Relaxed structures: SrWO4

In SrWO4, one Sr atom in 4 was replaced by Ca, Ag or Hf. All runs used one cell of 24 atoms, in which the atoms and the lattice relaxed.

SrWO4 (C2/c), relaxed in r2SCAN (VASP):
{"group": "C2/c", "cell": {"a": 7.696, "b": 11.941, "c": 5.442, "beta": 134.93}, "sites": [["O", "8f", 0.1423, 0.2079, 0.1572], ["O", "8f", 0.2352, 0.0419, 0.6282], ["Sr", "4e", 0, 0.3749, 0.75], ["W", "4e", 0, 0.1246, 0.25]]}

Ca substituting for Sr in SrWO4 (C2/c), 1 in 4, relaxed in r2SCAN (VASP):
24
Lattice="-2.6986 -2.7006 5.8952 2.6986 2.7006 5.8952 -5.4027 5.4067 0" pbc="T T T"
Sr -0.009 0.009 0
O -3.962 4.615 1.941
O -1.413 0.817 1.996
W -2.7 0.001 2.954
Sr -5.401 2.705 2.953
O -1.897 4.11 3.897
O -3.508 6.701 3.897
O -1.898 -1.248 3.959
O -3.502 1.251 3.959
O -0.753 1.317 4.873
O -4.621 4.156 4.922
W -0.021 0.029 5.893
Sr -2.692 2.695 5.896
W 0.019 5.375 5.893
O -1.315 -0.724 6.89
O -4.085 0.727 6.89
O -1.251 4.595 6.896
O -4.155 6.216 6.896
O -4.143 3.495 7.836
O -1.288 1.887 7.891
Ca -2.7 0.001 8.836
W -5.401 2.705 8.838
O -1.948 1.387 10.768
O -3.483 3.954 10.817

Ca substituting for Sr in SrWO4 (C2/c), 1 in 4, relaxed in PBEsol (VASP):
24
Lattice="-2.6849 -2.6875 5.8441 2.6849 2.6875 5.8441 -5.3772 5.3823 0" pbc="T T T"
Sr -0.009 0.009 0
O -3.943 4.581 1.915
O -1.404 0.828 1.967
W -2.687 0.002 2.925
Sr -5.375 2.693 2.928
W -2.69 5.38 2.921
O -1.874 -1.241 3.935
O -3.499 1.245 3.935
O -1.875 4.088 3.875
O -3.506 6.673 3.875
O -0.762 1.315 4.819
O -4.584 4.137 4.869
W -0.022 0.031 5.841
Sr -2.68 2.682 5.845
W 0.019 5.348 5.841
O -1.312 -0.732 6.839
O -4.061 0.736 6.839
O -1.245 4.558 6.848
O -4.136 6.203 6.848
O -1.285 1.863 7.811
O -4.122 3.492 7.759
Ca -2.687 0.002 8.759
O -1.927 1.376 10.663
O -3.482 3.936 10.713

Ag substituting for Sr in SrWO4 (C2/c), 1 in 4, spin-polarized, relaxed in r2SCAN (VASP):
24
Lattice="-2.6585 -2.6702 5.8522 2.6585 2.6702 5.8522 -5.4997 5.5185 0" pbc="T T T"
O -1.437 0.879 1.952
O -4.041 4.707 1.98
W -2.795 5.474 3.016
Ag -0.046 2.715 3.151
O -1.854 -1.186 3.917
O -3.555 1.275 3.917
O -1.973 4.213 4
O -3.618 6.735 4
O -0.789 1.393 4.76
O -4.669 4.24 4.863
W 0.041 0.075 5.744
W -0.132 5.355 5.744
Sr -2.616 -2.602 5.887
Sr -2.792 2.691 5.887
O -1.219 -0.663 6.748
O -4.19 0.752 6.748
O -1.352 4.609 6.823
O -4.239 6.339 6.823
O -1.313 1.88 7.804
O -4.208 3.571 7.833
W -0.046 2.715 8.773
Sr -2.795 5.474 8.759
O -1.96 1.366 10.612
O -3.581 4.037 10.715

Ag substituting for Sr in SrWO4 (C2/c), 1 in 4, spin-polarized, relaxed in PBEsol (VASP):
24
Lattice="-2.5868 -2.6562 5.8015 2.5868 2.6562 5.8015 -5.4551 5.5929 0" pbc="T T T"
O -1.412 0.924 1.943
O -3.995 4.759 2.002
W -2.657 0.07 2.925
Ag -0.07 2.726 3.102
W -2.798 5.523 3.088
O -1.761 -1.156 3.898
O -3.554 1.296 3.898
O -1.895 4.265 4.035
O -3.701 6.78 4.035
O -0.829 1.424 4.69
O -4.546 4.306 4.784
W 0.089 0.103 5.613
W -0.229 5.35 5.613
Sr -2.529 -2.561 5.854
Sr -2.785 2.701 5.854
O -1.151 -0.635 6.641
O -4.164 0.775 6.641
O -1.396 4.615 6.758
O -4.2 6.43 6.758
O -1.316 1.873 7.744
O -4.188 3.631 7.803
Sr -2.798 5.523 8.676
O -1.899 1.373 10.492
O -3.637 4.083 10.585

Hf substituting for Sr in SrWO4 (C2/c), 1 in 4, relaxed in r2SCAN (VASP):
24
Lattice="-2.5227 -2.5446 5.6139 2.4417 2.7277 5.6672 -5.2389 5.5493 0.1383" pbc="T T T"
O -3.815 4.791 1.934
O -1.014 1.019 2.047
W -2.612 0.371 2.791
Sr -5.221 2.973 2.868
W -2.728 5.527 3.147
O -1.821 3.955 3.607
O -3.805 7.001 3.711
O -1.555 -0.857 3.859
O -3.739 1.122 4.121
O -0.977 1.635 4.523
O 0.468 3.876 4.74
O -4.213 4.504 4.684
W -0.161 0.183 5.307
Sr -2.505 -2.485 5.555
Sr -2.618 2.903 5.813
O -1.298 -0.467 6.512
O -4.241 6.522 6.572
O -3.769 0.885 6.737
O -0.969 4.5 6.997
O -4.058 3.758 7.686
O -1.41 1.847 7.833
Hf -2.664 0.258 8.463
O -3.973 3.805 10.45
W -2.551 2.883 11.217

Hf substituting for Sr in SrWO4 (C2/c), 1 in 4, relaxed in PBEsol (VASP):
24
Lattice="-2.4969 -2.5338 5.5537 2.3548 2.7215 5.581 -5.2345 5.6382 0.1657" pbc="T T T"
O -3.834 4.842 1.947
O -0.982 1.004 1.951
W -2.551 0.452 2.807
Sr -5.191 3.047 2.84
W -2.768 5.587 3.178
O -1.807 4.058 3.639
O -3.934 7.026 3.738
O -1.52 -0.861 3.794
O -3.766 1.153 4.097
O -1.122 1.652 4.364
O 0.449 3.844 4.684
O -4.205 4.579 4.669
W -0.178 0.229 5.162
Sr -7.658 3.17 5.661
Sr -2.674 2.923 5.784
O -1.322 -0.365 6.415
O -4.28 6.634 6.49
O -3.832 0.908 6.697
O -1.038 4.508 6.938
O -4.106 3.857 7.629
O -1.416 1.906 7.746
Hf -2.664 0.286 8.33
O -4.048 3.887 10.375
W -2.632 2.863 11.037
